Relaxed structures: KScSn2O6

Hydrostatic pressure was applied to KScSn2O6. The atoms and the lattice relaxed at each pressure.

KScSn2O6 (Amm2), unstable to distortion according to a learned potential, relaxed in PBEsol (GPAW):
{"group": "Amm2", "cell": {"a": 8.037, "b": 5.626, "c": 5.842}, "sites": [["K", "2b", 0.5, 0, 0.0037], ["O", "2a", 0, 0, 0.4598], ["O", "2b", 0.5, 0, 0.5014], ["O", "8f", 0.2106, 0.2298, 0.22], ["Sc", "2a", 0, 0, 0.1172], ["Sn", "4c", 0.2514, 0, 0.4989]]}

KScSn2O6 (Amm2), unstable to distortion according to a learned potential, relaxed in LDA (VASP):
{"group": "Amm2", "cell": {"a": 7.991, "b": 5.586, "c": 5.795}, "sites": [["K", "2b", 0.5, 0, 0.0051], ["O", "2a", 0, 0, 0.4596], ["O", "2b", 0.5, 0, 0.5022], ["O", "8f", 0.2104, 0.2292, 0.22], ["Sc", "2a", 0, 0, 0.1148], ["Sn", "4c", 0.2514, 0, 0.4991]]}

KScSn2O6 (Amm2), at 4 GPa, relaxed in r2SCAN (VASP):
{"group": "Amm2", "cell": {"a": 7.993, "b": 5.593, "c": 5.785}, "sites": [["K", "2b", 0.5, 0, 0.9996], ["O", "2a", 0, 0, 0.4612], ["O", "2b", 0.5, 0, 0.4999], ["O", "8f", 0.2124, 0.2317, 0.2225], ["Sc", "2a", 0, 0, 0.1119], ["Sn", "4c", 0.2518, 0, 0.4986]]}

KScSn2O6 (Amm2), at 4 GPa, relaxed in PBEsol (GPAW):
{"group": "Amm2", "cell": {"a": 7.98, "b": 5.575, "c": 5.771}, "sites": [["K", "2b", 0.5, 0, 0.0023], ["O", "2a", 0, 0, 0.4604], ["O", "2b", 0.5, 0, 0.5017], ["O", "8f", 0.2107, 0.2305, 0.2214], ["Sc", "2a", 0, 0, 0.112], ["Sn", "4c", 0.2516, 0, 0.4988]]}

KScSn2O6 (Amm2), at 4 GPa, relaxed in LDA (VASP):
{"group": "Amm2", "cell": {"a": 7.938, "b": 5.54, "c": 5.73}, "sites": [["K", "2b", 0.5, 0, 0.0036], ["O", "2a", 0, 0, 0.4601], ["O", "2b", 0.5, 0, 0.5027], ["O", "8f", 0.2104, 0.2299, 0.2213], ["Sc", "2a", 0, 0, 0.1098], ["Sn", "4c", 0.2517, 0, 0.4991]]}

KScSn2O6 (Amm2), at 8 GPa, relaxed in r2SCAN (VASP):
{"group": "Amm2", "cell": {"a": 7.944, "b": 5.551, "c": 5.727}, "sites": [["K", "2b", 0.5, 0, 0.9989], ["O", "2a", 0, 0, 0.4616], ["O", "2b", 0.5, 0, 0.4999], ["O", "8f", 0.2123, 0.2324, 0.2238], ["Sc", "2a", 0, 0, 0.1072], ["Sn", "4c", 0.252, 0, 0.4986]]}

KScSn2O6 (Amm2), at 8 GPa, relaxed in PBEsol (GPAW):
{"group": "Amm2", "cell": {"a": 7.928, "b": 5.531, "c": 5.71}, "sites": [["K", "2b", 0.5, 0, 0.0013], ["O", "2a", 0, 0, 0.4609], ["O", "2b", 0.5, 0, 0.5018], ["O", "8f", 0.2107, 0.2312, 0.2227], ["Sc", "2a", 0, 0, 0.1071], ["Sn", "4c", 0.2519, 0, 0.4989]]}

KScSn2O6 (Amm2), at 8 GPa, relaxed in LDA (VASP):
{"group": "Amm2", "cell": {"a": 7.889, "b": 5.499, "c": 5.673}, "sites": [["K", "2b", 0.5, 0, 0.0026], ["O", "2a", 0, 0, 0.4606], ["O", "2b", 0.5, 0, 0.503], ["O", "8f", 0.2103, 0.2305, 0.2225], ["Sc", "2a", 0, 0, 0.1051], ["Sn", "4c", 0.2519, 0, 0.4992]]}

KScSn2O6 (Amm2), at 16 GPa, relaxed in r2SCAN (VASP):
{"group": "Amm2", "cell": {"a": 7.856, "b": 5.479, "c": 5.631}, "sites": [["K", "2b", 0.5, 0, 0.9981], ["O", "2a", 0, 0, 0.4622], ["O", "2b", 0.5, 0, 0.4997], ["O", "8f", 0.212, 0.2336, 0.2259], ["Sc", "2a", 0, 0, 0.0989], ["Sn", "4c", 0.2523, 0, 0.4987]]}

KScSn2O6 (Amm2), at 16 GPa, relaxed in PBEsol (GPAW):
{"group": "Amm2", "cell": {"a": 7.837, "b": 5.456, "c": 5.609}, "sites": [["K", "2b", 0.5, 0, 0.0002], ["O", "2a", 0, 0, 0.4616], ["O", "2b", 0.5, 0, 0.5017], ["O", "8f", 0.2103, 0.2325, 0.2249], ["Sc", "2a", 0, 0, 0.0984], ["Sn", "4c", 0.2522, 0, 0.4991]]}

KScSn2O6 (Amm2), at 16 GPa, relaxed in LDA (VASP):
{"group": "Amm2", "cell": {"a": 7.804, "b": 5.429, "c": 5.577}, "sites": [["K", "2b", 0.5, 0, 0.0014], ["O", "2a", 0, 0, 0.4612], ["O", "2b", 0.5, 0, 0.5032], ["O", "8f", 0.2099, 0.2317, 0.2246], ["Sc", "2a", 0, 0, 0.0967], ["Sn", "4c", 0.2522, 0, 0.4995]]}
